Computed properties of Ti2ZnSn (I4/mmm)

The starting structure is a calculated one from the Alexandria database (agm002322217).

Method
Structure relaxed by r2SCAN in our DFT code. Relaxed separately: the hybrid HSE06 (our DFT code).

Computing times, on virtual CPUs of a shared AMD EPYC server
Method | k-points | One run
r2SCAN (our DFT code) | 14×14×14 | 72 s on 1 CPU
LAK (VASP) | 14×14×14 | not given
mBEEF (VASP) | 14×14×14 | not given
HSE12 (our DFT code) | 11×11×11 | 49 s on 8 CPUs
HSE06 (our DFT code) | 11×11×11 | 37 s on 8 CPUs
PBEsol+DMFT (w2dynamics) | 14×14×14 | not given
One run is the wall time to compute the 4-atom cell from scratch, at fixed geometry with those k-points, plus any analysis of its bands, orbitals and charges, which differs between methods. DMFT's k-points and times are for primitive cells, which can have fewer atoms, and one run covers its bands and all the iterations of its loop.

The plasma energy is the unscreened one, from the bands' slopes on the Fermi surface, which was sampled on a fine grid of its own, and not on the k-mesh. It is not the plasmon's energy, which is shifted by transitions between bands. Among metals that have been measured, Drude fits to optical data mostly come within 10% of such values for simple and noble metals. They are up to about 40% lower for transition metals and their compounds, and lower still for strongly correlated ones. The mean over directions is a root mean square. The resistivity is only the part that phonons cause in a perfect, ordered crystal, by the Boltzmann equation with harmonic phonons and no thermal expansion. In tests, half of 74 compounds measured 1.1 to 2 times r2SCAN's value, or 1.2 to 2.1 times PBEsol's, in part from their defects. A quarter measured more, carbides often several times as much, and a few about a third less than was computed. The mean over directions is the inverse of the mean conductivity, and is near a polycrystal's value. HSE06 tends to make a metal's bands too wide and its moments too large, so a GGA is often nearer to measurement.

Properties
Property | r2SCAN | HSE06
Formation energy (eV/atom) | −0.332 | −0.328
Volume per atom (Å³) | 17.02 | 17.04
Resistivity from phonons at 300 K (mean over directions), in μΩ cm | 20.3 | n/a
Drude plasma energy (mean over directions), in eV | 4.16 | n/a

It has no band gap in r2SCAN, and the states at the Fermi level are mainly Ti d. It has none in HSE12 or HSE06 either. Dynamical mean-field theory (PBEsol+DMFT in w2dynamics; U = 3.7 eV and J = 0.57 eV on Ti d) describes the paramagnet at 600 K. Such results depend on U and J. The paramagnet is a Fermi liquid. It has a mass enhancement of 1.4 and no large unscreened d moment.

Stability
At 0 K, r2SCAN finds no imaginary vibration in a supercell of 500 atoms.

Structure
data_Ti2ZnSn
_symmetry_space_group_name_H-M 'I4/mmm'
_symmetry_Int_Tables_number 139
_cell_length_a 4.054
_cell_length_b 4.054
_cell_length_c 8.282
_cell_angle_alpha 90
_cell_angle_beta 90
_cell_angle_gamma 90
loop_
_atom_site_label
_atom_site_fract_x
_atom_site_fract_y
_atom_site_fract_z
Ti1 0 0.5 0.25
Zn1 0 0 0
Sn1 0 0 0.5